Relaxed structures: Ta2O5

In Ta2O5, one Ta atom in 12 was replaced by Rh or Ce. All runs used one cell of 42 atoms, in which the atoms and the lattice relaxed.

Rh substituting for Ta in Ta2O5 (Cmmm), 1 in 12, spin-polarized, relaxed in r2SCAN:
42
Lattice="3.8512 7.7057 -0.03 5.8257 0.0008 6.4351 5.7247 0.0008 -6.5251" pbc="T T T"
Ta 10.586 7.699 -5.269
O 6.694 1.93 -5.235
Ta 6.698 3.854 -5.182
O 6.678 0.012 -3.316
O 6.713 3.854 -3.289
O 6.747 7.695 -3.316
Ta 6.701 0.028 -1.441
O 6.672 1.936 -1.354
O 2.913 1.963 -1.355
Ta 6.728 3.854 -1.396
Ta 10.574 3.885 -1.422
O 10.543 5.744 -1.414
O 6.784 5.772 -1.355
Ta 6.754 7.679 -1.441
O 10.595 1.843 -1.324
O 12.507 3.854 -0.959
O 4.806 0.001 -0.91
O 8.594 0.008 -0.919
O 8.66 3.786 -0.92
O 4.804 3.921 -0.89
O 4.87 7.699 -0.89
O 10.594 0.001 0.706
O 6.733 0.002 0.803
O 10.597 3.848 0.753
O 2.893 3.859 0.813
O 6.745 3.854 0.793
O 6.757 7.705 0.803
Ta 8.636 0.009 1.226
O 4.815 1.933 1.206
O 8.681 5.774 1.176
O 12.528 5.778 1.2
O 8.685 1.936 1.28
Ta 4.825 3.835 1.313
Ta 8.673 3.872 1.283
O 4.813 5.771 1.31
Ta 4.824 0.001 1.422
O 4.838 0.001 3.232
O 4.84 3.766 3.216
O 8.687 3.941 3.186
Ta 8.707 3.823 5.073
Rh 4.854 0.001 5.23
O 8.688 5.865 5.171

Rh substituting for Ta in Ta2O5 (Cmmm), 1 in 12, spin-polarized, relaxed in PBEsol:
42
Lattice="3.852 7.7046 -0.03 5.8264 0.001 6.4203 5.7257 0.001 -6.5103" pbc="T T T"
Ta 10.585 7.698 -5.26
O 6.691 1.929 -5.226
Ta 6.699 3.853 -5.174
O 6.669 0.01 -3.308
O 6.714 3.853 -3.282
O 6.759 7.696 -3.309
Ta 6.703 0.02 -1.43
Ta 6.729 3.853 -1.388
Ta 10.576 3.873 -1.414
O 10.546 5.743 -1.407
Ta 6.754 7.686 -1.43
O 10.596 1.846 -1.325
O 6.675 1.934 -1.349
O 2.912 1.964 -1.348
O 6.783 5.773 -1.35
O 12.509 3.854 -0.955
O 4.807 0.001 -0.895
O 8.603 0.008 -0.924
O 8.661 3.785 -0.917
O 4.804 3.921 -0.887
O 4.862 7.698 -0.895
O 10.595 0.002 0.695
O 2.902 0 0.83
O 6.738 0.002 0.8
O 10.599 3.849 0.754
O 2.893 3.858 0.814
O 6.746 3.853 0.793
Ta 8.64 0.009 1.221
O 4.815 1.932 1.204
O 8.683 5.774 1.174
O 12.534 5.778 1.194
O 8.69 1.936 1.273
Ta 4.825 3.835 1.305
Ta 8.674 3.871 1.275
O 4.81 5.77 1.303
Ta 4.825 0.001 1.413
O 4.839 0.001 3.23
O 4.842 3.77 3.207
O 8.687 3.936 3.177
Ta 8.708 3.835 5.067
Rh 4.854 0.001 5.215
O 8.69 5.861 5.155

Ce substituting for Ta in Ta2O5 (Cmmm), 1 in 12, relaxed in r2SCAN:
42
Lattice="3.8689 7.7845 -0.0301 5.8647 -0.005 6.5447 5.762 -0.005 -6.6353" pbc="T T T"
O 4.802 -0.004 -5.489
O 6.741 1.949 -5.3
Ta 6.738 3.888 -5.29
Ta 10.637 7.77 -5.241
O 6.753 3.888 -3.368
O 6.937 0.002 -3.307
Ta 6.768 3.888 -1.461
Ta 10.652 3.949 -1.521
Ta 6.773 0.02 -1.405
O 6.757 1.958 -1.388
O 10.588 2.085 -1.37
O 6.78 5.818 -1.388
O 10.595 5.87 -1.4
Ta 6.764 7.756 -1.405
O 2.942 1.907 -1.34
O 12.585 3.883 -0.986
O 4.837 -0.004 -0.948
O 4.843 3.867 -0.92
O 8.701 3.909 -0.95
O 12.448 7.766 -0.779
O 1.1 0.01 -0.69
O 6.766 0.002 0.834
O 2.904 3.874 0.825
O 6.785 3.888 0.77
O 10.667 3.903 0.765
O 6.806 7.774 0.834
O 4.853 1.975 1.207
O 8.724 5.802 1.176
O 12.6 5.822 1.245
Ta 4.855 -0.004 1.26
O 8.724 1.935 1.255
Ta 4.847 3.879 1.286
Ta 8.732 3.897 1.255
O 4.854 5.841 1.285
Ta 8.706 0.001 1.365
O 4.869 -0.004 3.056
O 4.892 3.92 3.211
O 8.717 3.856 3.181
O 12.435 7.769 3.24
Ta 8.748 3.822 5.084
Ce 4.885 -0.004 5.162
O 8.814 5.686 5.234

Ce substituting for Ta in Ta2O5 (Cmmm), 1 in 12, relaxed in PBEsol:
42
Lattice="3.869 7.7833 -0.0302 5.8658 -0.0055 6.5284 5.7633 -0.0055 -6.619" pbc="T T T"
O 4.803 -0.005 -5.489
O 6.741 1.949 -5.286
Ta 6.739 3.887 -5.283
Ta 10.635 7.769 -5.235
O 6.754 3.887 -3.36
O 6.927 0.001 -3.3
Ta 6.769 3.887 -1.453
Ta 10.654 3.945 -1.513
Ta 6.773 0.019 -1.398
O 6.758 1.956 -1.384
O 10.583 2.077 -1.356
O 6.782 5.818 -1.384
O 10.594 5.866 -1.395
Ta 6.766 7.756 -1.398
O 2.946 1.909 -1.335
O 12.588 3.882 -0.984
O 4.838 -0.005 -0.944
O 4.844 3.867 -0.918
O 8.702 3.907 -0.948
O 12.453 7.762 -0.781
O 1.097 0.012 -0.692
O 6.769 0.002 0.831
O 2.904 3.872 0.819
O 6.786 3.887 0.765
O 10.67 3.902 0.758
O 6.804 7.772 0.831
O 4.854 1.972 1.203
Ta 8.733 3.895 1.246
O 8.725 5.802 1.173
O 12.603 5.82 1.243
Ta 4.856 -0.005 1.254
O 8.727 1.936 1.253
Ta 4.847 3.879 1.277
O 4.854 5.838 1.283
Ta 8.71 0 1.354
O 4.87 -0.005 3.055
O 4.893 3.914 3.203
O 8.718 3.86 3.174
O 12.448 7.768 3.231
Ta 8.749 3.823 5.076
Ce 4.886 -0.005 5.156
O 8.823 5.691 5.232
